Magnetic moments of Ho3CrB7 (Cmcm)

The starting structure is Materials Project mp-31046.

Method
VASP relaxed the atoms and the lattice in PBE, with PBE PAW potentials (B, Cr_pv, Ho_3), a 520 eV cutoff, Gaussian smearing of 0.1 eV and 8×8×3 k-points along the computed cell's own vectors. The spins are collinear and spin–orbit coupling is left out, so no moment has an orbital part. An atom's moment is the part within a sphere round it, so the atoms' moments needn't add up to the cell's. In a test, such moments on V to Ni lay typically 0.2 to 0.4 μB from measured ordered moments. In a test, a search of spin orders like the one below ended with antiparallel spins for three in four known antiferromagnets, and with parallel ones for seven in eight ferromagnets.

Computing times, on virtual CPUs of a shared server
Method | k-points | Work | Runs | Total CPU time
PBE (VASP) | 8×8×3 | 1 cell of 22 atoms, relaxed | 3 | 2.7 h
A total includes any relaxation, mostly from another method's geometry, and further runs for band edges, spin states, other properties or references, whose cells and meshes can differ.

The 4f electrons of Ho are frozen in the core, as in Ho³⁺, so no computed moment includes theirs. By Hund's rules the free ion has 10 μB, from spin and orbit together, and a crystal's field can lower that. The PBE formation energy is against the pure elements, each relaxed by the same method, and has no fitted corrections. In a test on known compounds, such values lay typically 0.05 eV per atom from measured enthalpies, and over 0.18 in one case of ten. It doesn't show whether the crystal is stable against other compounds.

Results
Property | Method and value
Net spin moment of the 22-atom cell, without the 4f electrons of Ho | PBE gives 1.59 μB
Formation energy | PBE gives −0.617 eV/atom
Volume | PBE gives 11.42 Å³ per atom

In PBE the state given has parallel spins, and no gap or one of under 0.1 eV. Its spins started with sizes of 3 μB on Cr. The crystal was first relaxed from a start with parallel spins, and one other pattern of signs was then tried at that geometry. The first state is the one given. The other had antiparallel spins that cancel, and lay 6 meV per atom of Cr above it. So small a difference leaves the true order open. The relaxation kept the symmetry of the atoms and their starting spins. Any distortions of under 0.02 Å were then averaged out.

Structure
The crystal is orthorhombic (Cmcm). Its 22-atom cell in fractional coordinates:
a, b, c = 3.427, 8.058, 9.315 Å; α, β, γ = 90°, 90°, 77.72°
B 0.7271 0.5458 0.4679
B 0.2729 0.4542 0.5321
B 0.2729 0.4542 0.9679
B 0.7271 0.5458 0.0321
B 0.5211 0.9578 0.0962
B 0.4789 0.0422 0.9038
B 0.4789 0.0422 0.5962
B 0.5211 0.9578 0.4038
B 0.459 0.0821 0.25
B 0.541 0.9179 0.75
B 0.631 0.738 0.3487
B 0.369 0.262 0.6513
B 0.369 0.262 0.8487
B 0.631 0.738 0.1513
Cr 0.0532 0.8936 0.25
Cr 0.9468 0.1064 0.75
Ho 0.105 0.79 0.9401
Ho 0.895 0.21 0.0599
Ho 0.7587 0.4827 0.75
Ho 0.2413 0.5173 0.25
Ho 0.105 0.79 0.5599
Ho 0.895 0.21 0.4401

Spin moments in μB, without the 4f electrons of Ho, in the same order of atoms:
PBE: 0.00 0.00 0.00 0.00 −0.01 −0.01 −0.01 −0.01 −0.01 −0.01 −0.01 −0.01 −0.01 −0.01 1.06 1.06 −0.06 −0.06 −0.08 −0.08 −0.06 −0.06

Experiment
The measured lattice constant a is 3.422 Å (Crystallography Open Database entry 1511668, 1993), while PBE gives 3.427 Å. The measured lattice constant b is 15.714 Å (Crystallography Open Database entry 1511668, 1993), while PBE gives 15.748 Å. The measured lattice constant c is 9.303 Å (Crystallography Open Database entry 1511668, 1993), while PBE gives 9.315 Å.